Relaxed structures: Ga6AlAs4Sb3

In Ga6AlAs4Sb3, one As atom in 8 (site 2 of 4) was replaced by P or Sn. All runs used one cell of 28 atoms, in which the atoms and the lattice relaxed.

Ga6AlAs4Sb3 (P1), relaxed in r2SCANh+SOC:
28
Lattice="-6.8596 2.0709 -0.0036 0.0003 8.2847 0.0005 1.2408 4.1417 -12.3618" pbc="T T T"
Ga -5.527 6.213 -12.28
Ga -5.527 10.355 -12.279
Sb -1.257 8.284 -11.861
Sb -1.257 12.426 -11.861
Ga -1.963 6.213 -10.44
Ga -1.962 10.355 -10.44
As -4.405 6.213 -10.104
As -4.405 10.355 -10.104
Al -5.083 8.284 -8.917
Al -5.082 12.426 -8.917
As -0.626 6.213 -8.364
As -0.626 10.355 -8.363
Ga -1.141 4.142 -7.073
Ga -1.141 8.284 -7.072
Sb -3.747 4.142 -6.625
Sb -3.747 8.284 -6.625
Ga -4.426 6.213 -5.198
Ga -4.426 10.355 -5.198
As -0.016 4.142 -4.882
As -0.016 8.285 -4.882
Ga -0.696 2.071 -3.675
Ga -0.696 6.213 -3.675
As -3.094 6.213 -3.135
As -3.094 10.356 -3.135
Ga -3.637 4.142 -1.876
Ga -3.636 8.284 -1.876
Sb -6.212 4.142 -1.399
Sb -6.212 8.285 -1.398

Ga6AlAs4Sb3 (P1), relaxed in HSE06:
28
Lattice="-6.8867 2.0795 -0.0031 0.0001 8.3186 0.001 1.2462 4.1578 -12.4096" pbc="T T T"
Ga -5.55 6.237 -12.325
Ga -5.55 10.397 -12.325
Sb -1.263 8.317 -11.907
Sb -1.263 12.477 -11.906
Ga -1.97 6.238 -10.482
Ga -1.969 10.397 -10.481
As -4.423 6.238 -10.139
As -4.423 10.397 -10.139
Al -5.101 8.317 -8.949
Al -5.101 12.477 -8.948
As -0.625 6.238 -8.397
As -0.625 10.397 -8.397
Ga -1.144 4.158 -7.102
Ga -1.144 8.318 -7.101
Sb -3.762 4.158 -6.654
Sb -3.762 8.318 -6.654
Ga -4.442 6.238 -5.222
Ga -4.442 10.397 -5.222
As -0.016 4.159 -4.9
As -0.016 8.318 -4.9
Ga -0.698 2.079 -3.687
Ga -0.697 6.238 -3.687
As -3.108 6.239 -3.148
As -3.107 10.398 -3.147
Ga -3.653 4.159 -1.882
Ga -3.653 8.318 -1.881
Sb -6.238 4.159 -1.4
Sb -6.238 8.318 -1.4

P substituting for As (site 2 of 4) in Ga6AlAs4Sb3 (P1), 1 in 8, relaxed in r2SCAN:
28
Lattice="-6.8534 2.0722 -0.0071 0.0001 8.2891 -0.0003 1.2334 4.1449 -12.3456" pbc="T T T"
Ga -5.519 6.222 -12.267
Ga -5.529 10.358 -12.293
Sb -1.262 8.286 -11.85
Sb -1.256 12.436 -11.832
Ga -1.961 6.224 -10.41
Ga -1.963 10.355 -10.419
As -4.405 6.219 -10.086
As -4.41 10.359 -10.107
Al -5.081 8.293 -8.904
Al -5.083 12.431 -8.911
As -0.629 6.227 -8.324
As -0.627 10.351 -8.337
Ga -1.145 4.139 -7.057
Ga -1.124 8.296 -7.001
Sb -3.759 4.133 -6.612
Sb -3.748 8.301 -6.606
Ga -4.429 6.219 -5.199
Ga -4.499 10.36 -5.186
As -0.021 4.144 -4.871
P -0.025 8.289 -4.877
Ga -0.693 2.023 -3.711
Ga -0.682 6.267 -3.704
As -3.098 10.35 -3.155
As -3.079 6.227 -3.144
Ga -3.616 4.142 -1.893
Ga -3.629 8.291 -1.871
Sb -6.202 4.135 -1.428
Sb -6.207 8.299 -1.414

P substituting for As (site 2 of 4) in Ga6AlAs4Sb3 (P1), 1 in 8, relaxed in PBEsol:
28
Lattice="-6.8354 2.0681 -0.0083 0 8.2723 -0.0003 1.228 4.1366 -12.3073" pbc="T T T"
Ga -5.515 10.337 -12.262
Ga -5.504 6.211 -12.232
Sb -1.259 8.269 -11.813
Sb -1.251 12.411 -11.793
Ga -1.955 6.212 -10.376
Ga -1.959 10.334 -10.387
As -4.392 6.207 -10.056
As -4.399 10.338 -10.081
Al -5.071 8.277 -8.878
Al -5.073 12.405 -8.886
As -0.634 6.215 -8.294
As -0.631 10.329 -8.308
Ga -1.142 4.13 -7.034
Ga -1.121 8.28 -6.976
Sb -3.749 4.124 -6.591
Sb -3.738 8.285 -6.585
Ga -4.419 6.206 -5.184
Ga -4.493 10.34 -5.169
As -0.022 4.135 -4.852
P -0.026 8.272 -4.86
Ga -0.694 2.016 -3.704
Ga -0.682 6.257 -3.697
As -3.072 6.215 -3.132
As -3.092 10.328 -3.144
Ga -3.604 4.134 -1.888
Ga -3.618 8.275 -1.862
Sb -6.186 4.126 -1.431
Sb -6.193 8.283 -1.415

P substituting for As (site 2 of 4) in Ga6AlAs4Sb3 (P1), 1 in 8, relaxed in r2SCANh+SOC:
28
Lattice="-6.84 2.0653 -0.0033 0.0004 8.2622 0.0006 1.2377 4.1303 -12.329" pbc="T T T"
Ga -5.512 10.322 -12.273
Ga -5.502 6.2 -12.247
Sb -1.252 8.259 -11.833
Sb -1.247 12.395 -11.815
Ga -1.951 6.203 -10.394
Ga -1.953 10.32 -10.403
As -4.39 6.198 -10.072
As -4.395 10.325 -10.092
Al -5.067 8.265 -8.888
Al -5.068 12.389 -8.894
As -0.625 6.206 -8.312
As -0.622 10.317 -8.324
Ga -1.14 4.124 -7.046
Ga -1.119 8.268 -6.99
Sb -3.748 4.119 -6.6
Sb -3.737 8.273 -6.595
Ga -4.417 6.197 -5.188
Ga -4.486 10.326 -5.174
As -0.018 4.131 -4.864
P -0.022 8.262 -4.87
Ga -0.689 2.016 -3.703
Ga -0.678 6.246 -3.696
As -3.071 6.207 -3.136
As -3.089 10.317 -3.146
Ga -3.608 4.129 -1.887
Ga -3.621 8.264 -1.864
Sb -6.188 4.121 -1.423
Sb -6.194 8.272 -1.409

P substituting for As (site 2 of 4) in Ga6AlAs4Sb3 (P1), 1 in 8, relaxed in HSE06:
28
Lattice="-6.8664 2.0737 -0.0028 0.0002 8.2953 0.0011 1.2431 4.1461 -12.3756" pbc="T T T"
Ga -5.524 6.224 -12.291
Ga -5.534 10.363 -12.317
Sb -1.257 8.291 -11.878
Sb -1.252 12.444 -11.86
Ga -1.957 6.227 -10.435
Ga -1.96 10.361 -10.443
As -4.407 6.222 -10.106
As -4.413 10.366 -10.126
Al -5.084 8.297 -8.918
Al -5.086 12.438 -8.925
As -0.621 10.357 -8.356
As -0.624 6.231 -8.344
Ga -1.143 4.14 -7.074
Ga -1.121 8.3 -7.017
Sb -3.762 4.135 -6.629
Sb -3.751 8.306 -6.622
Ga -4.434 6.222 -5.211
Ga -4.504 10.367 -5.197
As -0.018 4.147 -4.882
P -0.023 8.295 -4.887
Ga -0.691 2.023 -3.716
Ga -0.679 6.271 -3.708
As -3.103 10.358 -3.159
As -3.084 6.232 -3.148
Ga -3.624 4.145 -1.893
Ga -3.637 8.297 -1.87
Sb -6.213 4.137 -1.425
Sb -6.219 8.305 -1.411

Sn substituting for As (site 2 of 4) in Ga6AlAs4Sb3 (P1), 1 in 8, relaxed in r2SCAN:
28
Lattice="-6.9254 2.0682 0.0034 0.0058 8.2919 -0.0003 1.2685 4.1472 -12.5275" pbc="T T T"
Ga -5.586 6.202 -12.423
Ga -5.57 10.379 -12.344
Sb -1.265 12.428 -12.078
Sb -1.26 8.299 -12.017
Ga -1.981 6.192 -10.616
Ga -1.974 10.391 -10.589
As -4.432 6.209 -10.245
As -4.419 10.369 -10.186
Al -5.123 8.278 -9.029
Al -5.119 12.446 -9.01
As -0.62 6.198 -8.561
As -0.626 10.385 -8.524
Ga -1.136 8.272 -7.278
Ga -1.127 4.164 -7.189
Sb -3.735 4.16 -6.721
Sb -3.744 8.278 -6.746
Ga -4.461 6.224 -5.256
Ga -4.328 10.362 -5.254
As -0.003 4.147 -4.951
Sn 0.029 8.288 -4.969
Ga -0.745 6.156 -3.667
Ga -0.692 2.135 -3.639
As -3.156 6.181 -3.159
As -3.095 2.099 -3.139
Ga -3.719 4.14 -1.862
Ga -3.687 8.287 -1.93
Sb -6.279 8.256 -1.399
Sb -6.292 4.174 -1.349

Sn substituting for As (site 2 of 4) in Ga6AlAs4Sb3 (P1), 1 in 8, relaxed in PBEsol:
28
Lattice="-6.9084 2.0623 0.0017 0.0054 8.2672 -0.0009 1.2626 4.1358 -12.4931" pbc="T T T"
Ga -5.573 6.183 -12.394
Ga -5.557 10.351 -12.307
Sb -1.263 12.391 -12.052
Sb -1.257 8.276 -11.984
Ga -1.979 6.172 -10.591
Ga -1.971 10.364 -10.562
As -4.422 6.19 -10.221
As -4.407 10.339 -10.155
Al -5.114 8.252 -9.004
Al -5.112 12.412 -8.984
As -0.625 6.179 -8.538
As -0.633 10.356 -8.498
Ga -1.135 8.247 -7.261
Ga -1.124 4.154 -7.167
Sb -3.726 4.149 -6.702
Sb -3.733 8.253 -6.728
Ga -4.452 6.206 -5.241
Ga -4.318 10.332 -5.239
Sn 0.027 8.264 -4.956
As -0.004 4.136 -4.937
Ga -0.745 6.139 -3.661
Ga -0.69 2.13 -3.633
As -3.087 2.094 -3.129
As -3.149 6.161 -3.15
Ga -3.712 4.128 -1.853
Ga -3.679 8.263 -1.929
Sb -6.265 8.228 -1.404
Sb -6.28 4.164 -1.349

Sn substituting for As (site 2 of 4) in Ga6AlAs4Sb3 (P1), 1 in 8, relaxed in HSE06:
28
Lattice="-6.9393 2.0686 0.0045 0.0088 8.3037 -0.0046 1.2767 4.1602 -12.5525" pbc="T T T"
Ga -5.594 6.214 -12.443
Ga -5.578 10.396 -12.368
Sb -1.259 12.451 -12.104
Sb -1.257 8.314 -12.043
Ga -1.981 6.207 -10.639
Ga -1.972 10.41 -10.618
As -4.437 6.221 -10.261
As -4.421 10.386 -10.208
Al -5.129 8.294 -9.044
Al -5.122 12.467 -9.029
As -0.616 6.211 -8.579
As -0.618 10.406 -8.55
Ga -1.138 8.294 -7.301
Ga -1.125 4.174 -7.207
Sb -3.752 8.292 -6.764
Sb -3.738 4.169 -6.74
Ga -4.461 6.234 -5.272
Ga -4.326 10.384 -5.272
As 0.003 4.156 -4.967
Sn 0.036 8.3 -4.99
Ga -0.743 6.169 -3.665
Ga -0.691 2.148 -3.638
As -3.162 6.189 -3.165
As -3.102 2.097 -3.144
Ga -3.723 4.145 -1.864
Ga -3.692 8.297 -1.931
Sb -6.287 8.262 -1.399
Sb -6.301 4.172 -1.35
